Relaxed structures: SrMg2N2

Biaxial strain was applied to SrMg2N2 in the (0001) plane. Positive strain is tensile. The atoms and the rest of the lattice relaxed, so that the only stress is the imposed one.

SrMg2N2 (P-3m1), relaxed in AM05 (VASP):
{"group": "P-3m1", "cell": {"a": 3.611, "c": 6.337}, "sites": [["Mg", "2d", "1/3", "2/3", 0.3681], ["N", "2d", "1/3", "2/3", 0.7213], ["Sr", "1a", 0, 0, 0]]}

SrMg2N2 (P-3m1), relaxed in r2SCAN0 (VASP):
{"group": "P-3m1", "cell": {"a": 3.593, "c": 6.309}, "sites": [["Mg", "2d", "1/3", "2/3", 0.3701], ["N", "2d", "1/3", "2/3", 0.7188], ["Sr", "1a", 0, 0, 0]]}

SrMg2N2 (P-3m1), relaxed in vdW-DF (SIESTA):
{"group": "P-3m1", "cell": {"a": 3.688, "c": 6.495}, "sites": [["Mg", "2d", "1/3", "2/3", 0.3685], ["N", "2d", "1/3", "2/3", 0.7205], ["Sr", "1a", 0, 0, 0]]}

SrMg2N2 (P-3m1), -1% biaxial strain in the (0001) plane, relaxed in r2SCAN (VASP):
{"group": "P-3m1", "cell": {"a": 3.574, "c": 6.382}, "sites": [["Mg", "2d", "1/3", "2/3", 0.3692], ["N", "2d", "1/3", "2/3", 0.7189], ["Sr", "1a", 0, 0, 0]]}

SrMg2N2 (P-3m1), -1% biaxial strain in the (0001) plane, relaxed in PBEsol (Quantum ESPRESSO):
{"group": "P-3m1", "cell": {"a": 3.569, "c": 6.356}, "sites": [["Mg", "2d", "1/3", "2/3", 0.3672], ["N", "2d", "1/3", "2/3", 0.7225], ["Sr", "1a", 0, 0, 0]]}

SrMg2N2 (P-3m1), -1% biaxial strain in the (0001) plane, relaxed in AM05 (VASP):
{"group": "P-3m1", "cell": {"a": 3.575, "c": 6.373}, "sites": [["Mg", "2d", "1/3", "2/3", 0.3676], ["N", "2d", "1/3", "2/3", 0.7215], ["Sr", "1a", 0, 0, 0]]}

SrMg2N2 (P-3m1), -1% biaxial strain in the (0001) plane, relaxed in r2SCAN0 (VASP):
{"group": "P-3m1", "cell": {"a": 3.557, "c": 6.342}, "sites": [["Mg", "2d", "1/3", "2/3", 0.3697], ["N", "2d", "1/3", "2/3", 0.719], ["Sr", "1a", 0, 0, 0]]}

SrMg2N2 (P-3m1), -1% biaxial strain in the (0001) plane, relaxed in vdW-DF (SIESTA):
{"group": "P-3m1", "cell": {"a": 3.651, "c": 6.532}, "sites": [["Mg", "2d", "1/3", "2/3", 0.3678], ["N", "2d", "1/3", "2/3", 0.7209], ["Sr", "1a", 0, 0, 0]]}

SrMg2N2 (P-3m1), +1% biaxial strain in the (0001) plane, relaxed in r2SCAN (VASP):
{"group": "P-3m1", "cell": {"a": 3.646, "c": 6.315}, "sites": [["Mg", "2d", "1/3", "2/3", 0.3701], ["N", "2d", "1/3", "2/3", 0.7187], ["Sr", "1a", 0, 0, 0]]}

SrMg2N2 (P-3m1), +1% biaxial strain in the (0001) plane, relaxed in PBEsol (Quantum ESPRESSO):
{"group": "P-3m1", "cell": {"a": 3.641, "c": 6.283}, "sites": [["Mg", "2d", "1/3", "2/3", 0.3681], ["N", "2d", "1/3", "2/3", 0.7222], ["Sr", "1a", 0, 0, 0]]}

SrMg2N2 (P-3m1), +1% biaxial strain in the (0001) plane, relaxed in AM05 (VASP):
{"group": "P-3m1", "cell": {"a": 3.647, "c": 6.302}, "sites": [["Mg", "2d", "1/3", "2/3", 0.3685], ["N", "2d", "1/3", "2/3", 0.7212], ["Sr", "1a", 0, 0, 0]]}

SrMg2N2 (P-3m1), +1% biaxial strain in the (0001) plane, relaxed in r2SCAN0 (VASP):
{"group": "P-3m1", "cell": {"a": 3.629, "c": 6.276}, "sites": [["Mg", "2d", "1/3", "2/3", 0.3705], ["N", "2d", "1/3", "2/3", 0.7188], ["Sr", "1a", 0, 0, 0]]}

SrMg2N2 (P-3m1), +1% biaxial strain in the (0001) plane, relaxed in vdW-DF (SIESTA):
{"group": "P-3m1", "cell": {"a": 3.724, "c": 6.46}, "sites": [["Mg", "2d", "1/3", "2/3", 0.3691], ["N", "2d", "1/3", "2/3", 0.7204], ["Sr", "1a", 0, 0, 0]]}

SrMg2N2 (P-3m1), +2% biaxial strain in the (0001) plane, relaxed in r2SCAN (VASP):
{"group": "P-3m1", "cell": {"a": 3.683, "c": 6.282}, "sites": [["Mg", "2d", "1/3", "2/3", 0.3705], ["N", "2d", "1/3", "2/3", 0.7188], ["Sr", "1a", 0, 0, 0]]}

SrMg2N2 (P-3m1), +2% biaxial strain in the (0001) plane, relaxed in PBEsol (Quantum ESPRESSO):
{"group": "P-3m1", "cell": {"a": 3.677, "c": 6.247}, "sites": [["Mg", "2d", "1/3", "2/3", 0.3684], ["N", "2d", "1/3", "2/3", 0.7223], ["Sr", "1a", 0, 0, 0]]}

SrMg2N2 (P-3m1), +2% biaxial strain in the (0001) plane, relaxed in AM05 (VASP):
{"group": "P-3m1", "cell": {"a": 3.684, "c": 6.268}, "sites": [["Mg", "2d", "1/3", "2/3", 0.3689], ["N", "2d", "1/3", "2/3", 0.7212], ["Sr", "1a", 0, 0, 0]]}

SrMg2N2 (P-3m1), +2% biaxial strain in the (0001) plane, relaxed in r2SCAN0 (VASP):
{"group": "P-3m1", "cell": {"a": 3.665, "c": 6.244}, "sites": [["Mg", "2d", "1/3", "2/3", 0.3708], ["N", "2d", "1/3", "2/3", 0.7189], ["Sr", "1a", 0, 0, 0]]}

SrMg2N2 (P-3m1), +2% biaxial strain in the (0001) plane, relaxed in vdW-DF (SIESTA):
{"group": "P-3m1", "cell": {"a": 3.761, "c": 6.428}, "sites": [["Mg", "2d", "1/3", "2/3", 0.3696], ["N", "2d", "1/3", "2/3", 0.7202], ["Sr", "1a", 0, 0, 0]]}

SrMg2N2 (P-3m1), +2% biaxial strain in the (0001) plane, other dimensions held, relaxed in r2SCAN (VASP):
{"group": "P-3m1", "cell": {"a": 3.683, "c": 6.348}, "sites": [["Mg", "2d", "1/3", "2/3", 0.3706], ["N", "2d", "1/3", "2/3", 0.7181], ["Sr", "1a", 0, 0, 0]]}

SrMg2N2 (P-3m1), +2% biaxial strain in the (0001) plane, other dimensions held, relaxed in PBEsol (Quantum ESPRESSO):
{"group": "P-3m1", "cell": {"a": 3.677, "c": 6.319}, "sites": [["Mg", "2d", "1/3", "2/3", 0.3685], ["N", "2d", "1/3", "2/3", 0.7216], ["Sr", "1a", 0, 0, 0]]}

SrMg2N2 (P-3m1), +2% biaxial strain in the (0001) plane, other dimensions held, relaxed in AM05 (VASP):
{"group": "P-3m1", "cell": {"a": 3.684, "c": 6.337}, "sites": [["Mg", "2d", "1/3", "2/3", 0.369], ["N", "2d", "1/3", "2/3", 0.7205], ["Sr", "1a", 0, 0, 0]]}

SrMg2N2 (P-3m1), +2% biaxial strain in the (0001) plane, other dimensions held, relaxed in r2SCAN0 (VASP):
{"group": "P-3m1", "cell": {"a": 3.665, "c": 6.309}, "sites": [["Mg", "2d", "1/3", "2/3", 0.371], ["N", "2d", "1/3", "2/3", 0.7182], ["Sr", "1a", 0, 0, 0]]}

SrMg2N2 (P-3m1), +2% biaxial strain in the (0001) plane, other dimensions held, relaxed in vdW-DF (SIESTA):
{"group": "P-3m1", "cell": {"a": 3.761, "c": 6.495}, "sites": [["Mg", "2d", "1/3", "2/3", 0.3696], ["N", "2d", "1/3", "2/3", 0.7197], ["Sr", "1a", 0, 0, 0]]}
